Relaxed structures: HfTiS4

In HfTiS4, every Ti atom was replaced by V, Zr or Sn. Each began in the structure of HfTiS4, and the atoms and the lattice relaxed within its symmetry.

HfZrS4 (P-4m2), held on the lattice of HfTiS4, relaxed in PBEsol (Quantum ESPRESSO):
{"group": "P-4m2", "cell": {"a": 4.254, "c": 6.182}, "sites": [["Hf", "1a", 0, 0, 0], ["S", "2g", 0, 0.5, 0.2077], ["S", "2g", 0, 0.5, 0.711], ["Zr", "1c", 0.5, 0.5, 0.5]]}
